Relaxed structures: NbSiC2

In NbSiC2, every Nb atom was replaced by Ti, Hf or Ta. Each began in the structure of NbSiC2, and the atoms and the lattice relaxed within its symmetry.

TiSiC2 (P63mc), held on the lattice of NbSiC2, relaxed in PBEsol (VASP):
{"group": "P6_3mc", "cell": {"a": 3.203, "c": 10.962}, "sites": [["C", "2a", 0, 0, 0.0099], ["C", "2b", "1/3", "2/3", 0.7405], ["Si", "2b", "1/3", "2/3", 0.5632], ["Ti", "2a", 0, 0, 0.3103]]}
